Relaxed structures: SrCa2ZnN

One point defect at a time was put into SrCa2ZnN: Zn vacancy; N interstitial. The perfect cell has 30 atoms. Its lattice was held, and the atoms relaxed.

SrCa2ZnN (P4/mmm), relaxed in r2SCAN:
{"group": "P4/mmm", "cell": {"a": 4.873, "c": 5.244}, "sites": [["Ca", "2e", 0, 0.5, 0.5], ["N", "1b", 0, 0, 0.5], ["Sr", "1a", 0, 0, 0], ["Zn", "1c", 0.5, 0.5, 0]]}

SrCa2ZnN (P4/mmm), relaxed in PBEsol:
{"group": "P4/mmm", "cell": {"a": 4.822, "c": 5.201}, "sites": [["Ca", "2e", 0, 0.5, 0.5], ["N", "1b", 0, 0, 0.5], ["Sr", "1a", 0, 0, 0], ["Zn", "1c", 0.5, 0.5, 0]]}

SrCa2ZnN (P4/mmm), relaxed in r2SCAN+SOC:
{"group": "P4/mmm", "cell": {"a": 4.872, "c": 5.248}, "sites": [["Ca", "2e", 0, 0.5, 0.5], ["N", "1b", 0, 0, 0.5], ["Sr", "1a", 0, 0, 0], ["Zn", "1c", 0.5, 0.5, 0]]}

A neutral Zn vacancy in SrCa2ZnN (P4/mmm), 30-atom cell, relaxed in r2SCAN:
{"group": "C2/m", "cell": {"a": 14.318, "b": 9.747, "c": 11.565, "beta": 112.18}, "sites": [["Ca", "4f", 0.25, 0.25, 0.5], ["Ca", "4i", 0.0803, 0.5, 0.348], ["Ca", "4i", 0.0883, 0, 0.3272], ["Ca", "4i", 0.2418, 0, 0.012], ["Ca", "8j", 0.0884, 0.2431, 0.8254], ["N", "4e", 0.25, 0.25, 0], ["N", "8j", 0.0815, 0.2519, 0.3308], ["Sr", "4h", 0, 0.2399, 0.5], ["Sr", "8j", 0.1608, 0.2618, 0.1634], ["Zn", "2a", 0, 0, 0], ["Zn", "4i", 0.1681, 0, 0.6637], ["Zn", "4i", 0.1694, 0.5, 0.6663]]}

A neutral Zn vacancy in SrCa2ZnN (P4/mmm), 30-atom cell, relaxed in PBEsol:
{"group": "C2/m", "cell": {"a": 14.184, "b": 9.643, "c": 11.465, "beta": 112.29}, "sites": [["Ca", "4f", 0.25, 0.25, 0.5], ["Ca", "4i", 0.0787, 0.5, 0.3499], ["Ca", "4i", 0.0902, 0, 0.324], ["Ca", "4i", 0.2411, 0, 0.015], ["Ca", "8j", 0.089, 0.2422, 0.8247], ["N", "4e", 0.25, 0.25, 0], ["N", "8j", 0.0815, 0.2515, 0.3309], ["Sr", "4h", 0, 0.2351, 0.5], ["Sr", "8j", 0.1595, 0.2662, 0.1621], ["Zn", "2a", 0, 0, 0], ["Zn", "4i", 0.1688, 0.5, 0.666], ["Zn", "4i", 0.1699, 0, 0.6642]]}

A neutral Zn vacancy in SrCa2ZnN (P4/mmm), 30-atom cell, relaxed in r2SCAN+SOC:
{"group": "C2/m", "cell": {"a": 14.321, "b": 9.743, "c": 11.572, "beta": 112.23}, "sites": [["Ca", "4f", 0.25, 0.25, 0.5], ["Ca", "4i", 0.0804, 0.5, 0.348], ["Ca", "4i", 0.0883, 0, 0.3272], ["Ca", "4i", 0.2418, 0, 0.012], ["Ca", "8j", 0.0883, 0.2431, 0.8254], ["N", "4e", 0.25, 0.25, 0], ["N", "8j", 0.0815, 0.2519, 0.3308], ["Sr", "4h", 0, 0.2399, 0.5], ["Sr", "8j", 0.1609, 0.2618, 0.1634], ["Zn", "2a", 0, 0, 0], ["Zn", "4i", 0.168, 0, 0.6639], ["Zn", "4i", 0.1694, 0.5, 0.6665]]}

A neutral N interstitial in SrCa2ZnN (P4/mmm), 30-atom cell, relaxed in r2SCAN:
31
Lattice="4.8733 4.8733 -5.244 4.8733 -4.8733 -5.244 -4.8733 0 -10.4881" pbc="T T T"
Ca 2.461 0.021 -18.368
N 4.872 -0.018 -18.367
Zn 2.46 -2.44 -16.011
Zn 2.436 2.433 -15.814
Sr 4.907 -0.011 -15.738
Ca 0.138 -2.44 -13.065
Ca 4.747 -2.44 -13.067
Ca 2.445 -0.169 -13.08
Ca -2.412 -0.028 -13.124
N -0.001 0.011 -13.123
N 4.896 0.021 -13.13
Ca 7.295 -0.019 -13.101
Ca 0.078 2.433 -13.137
Ca 4.802 2.433 -13.11
N 2.448 -2.44 -12.269
Sr 0.034 0.004 -10.494
Sr 4.874 0.009 -10.487
Zn 2.449 2.433 -10.495
Zn 2.46 -2.44 -10.388
Ca 4.874 -2.44 -7.865
N 0.023 -0.029 -7.886
Ca 2.422 0.011 -7.857
N 4.865 -0.006 -7.878
Ca 4.871 2.433 -7.862
Ca -2.428 0.162 -7.836
Zn 2.437 -2.44 -5.171
Sr 0.001 -0.017 -5.243
Sr 4.864 0.003 -5.248
Zn 2.438 2.433 -5.234
Sr 4.864 4.863 -5.248
N -0.009 -0.001 -2.634

A neutral N interstitial in SrCa2ZnN (P4/mmm), 30-atom cell, relaxed in PBEsol:
31
Lattice="4.822 4.8217 -5.2007 4.822 -4.8217 -5.2007 -4.8221 0 -10.4015" pbc="T T T"
Ca 2.433 0.018 -18.217
N 4.816 -0.022 -18.217
Zn 2.429 -2.414 -15.873
Zn 2.416 2.407 -15.686
Sr 4.858 -0.014 -15.607
Ca 2.419 -0.164 -12.977
Ca -2.389 -0.026 -13.016
N -0.006 0.015 -13.016
N 4.846 0.021 -13.024
Ca 7.22 -0.01 -12.992
Ca 0.075 2.407 -13.03
Ca 4.755 2.407 -13.013
Ca 0.13 -2.414 -12.948
Ca 4.705 -2.414 -12.95
N 2.421 -2.414 -12.175
Sr 0.036 0.007 -10.407
Sr 4.82 0.011 -10.403
Zn 2.426 2.407 -10.4
Zn 2.433 -2.414 -10.287
Ca 4.823 -2.414 -7.809
N 0.024 -0.029 -7.823
Ca 2.398 0.003 -7.791
N 4.817 -0.004 -7.811
Ca -2.403 0.157 -7.776
Ca 4.819 2.407 -7.798
Sr -0.002 -0.018 -5.202
Sr 4.812 -0.001 -5.205
Zn 2.406 2.407 -5.181
Sr 4.812 4.815 -5.205
Zn 2.412 -2.414 -5.139
N -0.005 -0.003 -2.61

A neutral N interstitial in SrCa2ZnN (P4/mmm), 30-atom cell, relaxed in r2SCAN+SOC:
31
Lattice="4.8716 4.8716 -5.2482 4.8716 -4.8716 -5.2482 -4.8716 0 -10.4964" pbc="T T T"
Ca 2.461 0.021 -18.383
N 4.871 -0.018 -18.382
Zn 2.459 -2.439 -16.022
Sr 4.905 -0.012 -15.75
Zn 2.436 2.432 -15.825
Ca 0.138 -2.439 -13.074
Ca 4.746 -2.439 -13.077
Ca 2.444 -0.168 -13.09
Ca -2.411 -0.028 -13.135
N -0.001 0.011 -13.134
N 4.894 0.021 -13.141
Ca 7.292 -0.018 -13.111
Ca 0.079 2.432 -13.147
Ca 4.799 2.432 -13.12
N 2.447 -2.439 -12.276
Sr 0.034 0.005 -10.502
Sr 4.872 0.01 -10.495
Zn 2.449 2.432 -10.505
Zn 2.459 -2.439 -10.396
Ca 4.873 -2.439 -7.872
N 0.023 -0.028 -7.893
Ca 2.421 0.01 -7.863
N 4.863 -0.006 -7.884
Ca 4.868 2.432 -7.868
Ca -2.427 0.161 -7.842
Sr 4.863 0.002 -5.253
Sr 4.863 4.862 -5.253
Zn 2.435 -2.439 -5.178
Sr 0 -0.017 -5.247
Zn 2.437 2.432 -5.238
N -0.008 -0.001 -2.636
